Relaxed structures: Ge2CO6

Biaxial strain was applied to Ge2CO6 in the (001) plane. Positive strain is tensile. Indices refer to the conventional cell of the ordered crystal (C2). The atoms and the rest of the lattice relaxed, so that the only stress is the imposed one.

Ge2CO6 (C2), -1.6% biaxial strain in the (001) plane, relaxed in PBEsol (Quantum ESPRESSO):
{"group": "C2", "cell": {"a": 7.567, "b": 4.861, "c": 5.347, "beta": 90.42}, "sites": [["C", "2a", 0, 0.4646, 0], ["Ge", "4c", 0.2282, 0.7677, 0.3123], ["O", "4c", 0.0218, 0.6255, 0.2143], ["O", "4c", 0.1484, 0.2992, 0.9671], ["O", "4c", 0.1687, 0.0753, 0.4543]]}

Ge2CO6 (C2), -0.8% biaxial strain in the (001) plane, relaxed in PBEsol (Quantum ESPRESSO):
{"group": "C2", "cell": {"a": 7.628, "b": 4.901, "c": 5.312, "beta": 90.06}, "sites": [["C", "2a", 0, 0.4673, 0], ["Ge", "4c", 0.2274, 0.7658, 0.3127], ["O", "4c", 0.0219, 0.6272, 0.2153], ["O", "4c", 0.1477, 0.3034, 0.9673], ["O", "4c", 0.1689, 0.0699, 0.4585]]}

Ge2CO6 (C2), +0.8% biaxial strain in the (001) plane, relaxed in PBEsol (Quantum ESPRESSO):
{"group": "C2", "cell": {"a": 7.752, "b": 4.98, "c": 5.243, "beta": 90.53}, "sites": [["C", "2a", 0, 0.5278, 0], ["Ge", "4c", 0.2264, 0.2374, 0.6866], ["O", "4c", 0.0226, 0.3696, 0.7829], ["O", "4c", 0.1463, 0.6887, 0.033], ["O", "4c", 0.1694, 0.9403, 0.5334]]}

Ge2CO6 (C2), +1.6% biaxial strain in the (001) plane, relaxed in PBEsol (Quantum ESPRESSO):
{"group": "C2", "cell": {"a": 7.813, "b": 5.019, "c": 5.21, "beta": 90.8}, "sites": [["C", "2a", 0, 0.5254, 0], ["Ge", "4c", 0.2261, 0.239, 0.6863], ["O", "4c", 0.023, 0.3681, 0.782], ["O", "4c", 0.1455, 0.6849, 0.0334], ["O", "4c", 0.1697, 0.9453, 0.5292]]}

Ge2CO6 (C2), +1.6% biaxial strain in the (001) plane, other dimensions held, relaxed in PBEsol (Quantum ESPRESSO):
{"group": "C2", "cell": {"a": 7.813, "b": 5.019, "c": 5.277, "beta": 90.28}, "sites": [["C", "2a", 0, 0.5259, 0], ["Ge", "4c", 0.228, 0.2378, 0.6865], ["O", "4c", 0.0257, 0.369, 0.7848], ["O", "4c", 0.1447, 0.6864, 0.0367], ["O", "4c", 0.1709, 0.9439, 0.5322]]}
